Relaxed structures: Hf3ZrO8

In Hf3ZrO8, every O atom was replaced by S or Se. Each began in the structure of Hf3ZrO8, and the atoms and the lattice relaxed within its symmetry.

Hf3ZrO8 (C2/m), relaxed in r2SCAN:
{"group": "C2/m", "cell": {"a": 9.691, "b": 6.459, "c": 4.845, "beta": 90.07}, "sites": [["Hf", "2a", 0, 0, 0], ["Hf", "4f", 0.25, 0.25, 0.5], ["O", "4i", 0.1528, 0.5, 0.6926], ["O", "4i", 0.1531, 0, 0.696], ["O", "8j", 0.0976, 0.2481, 0.1954], ["Zr", "2b", 0, 0.5, 0]]}

Hf3ZrO8 (C2/m), relaxed in PBEsol:
{"group": "C2/m", "cell": {"a": 9.671, "b": 6.435, "c": 4.835, "beta": 90.06}, "sites": [["Hf", "2a", 0, 0, 0], ["Hf", "4f", 0.25, 0.25, 0.5], ["O", "4i", 0.1527, 0.5, 0.6932], ["O", "4i", 0.153, 0, 0.696], ["O", "8j", 0.0975, 0.2484, 0.1954], ["Zr", "2b", 0, 0.5, 0]]}

Hf3ZrS8 (C2/m), relaxed in r2SCAN:
{"group": "C2/m", "cell": {"a": 11.574, "b": 7.398, "c": 6.248, "beta": 90.03}, "sites": [["Hf", "2a", 0, 0, 0], ["Hf", "4f", 0.25, 0.25, 0.5], ["S", "4i", 0.132, 0.5, 0.6612], ["S", "4i", 0.1323, 0, 0.6651], ["S", "8j", 0.1187, 0.2479, 0.1647], ["Zr", "2b", 0, 0.5, 0]]}

Hf3ZrS8 (C2/m), relaxed in PBEsol:
{"group": "C2/m", "cell": {"a": 12.075, "b": 7.315, "c": 6.04, "beta": 90.03}, "sites": [["Hf", "2a", 0, 0, 0], ["Hf", "4f", 0.25, 0.25, 0.5], ["S", "4i", 0.1506, 0, 0.6992], ["S", "4i", 0.1509, 0.5, 0.6966], ["S", "8j", 0.1, 0.2482, 0.1994], ["Zr", "2b", 0, 0.5, 0]]}

Hf3ZrSe8 (C2/m), relaxed in r2SCAN:
{"group": "C2/m", "cell": {"a": 12.055, "b": 7.644, "c": 6.61, "beta": 90.02}, "sites": [["Hf", "2a", 0, 0, 0], ["Hf", "4f", 0.25, 0.25, 0.5], ["Se", "4i", 0.1275, 0.5, 0.6569], ["Se", "4i", 0.1278, 0, 0.6605], ["Se", "8j", 0.1232, 0.2481, 0.1603], ["Zr", "2b", 0, 0.5, 0]]}

Hf3ZrSe8 (C2/m), relaxed in PBEsol (doubtful: it relaxed to a cell whose proportions differ from the given one's by over 8%):
{"group": "C2/m", "cell": {"a": 12.724, "b": 7.539, "c": 6.372, "beta": 90.03}, "sites": [["Hf", "2a", 0, 0, 0], ["Hf", "4f", 0.25, 0.25, 0.5], ["Se", "4i", 0.1496, 0, 0.7], ["Se", "4i", 0.15, 0.5, 0.6976], ["Se", "8j", 0.1009, 0.2486, 0.2002], ["Zr", "2b", 0, 0.5, 0]]}
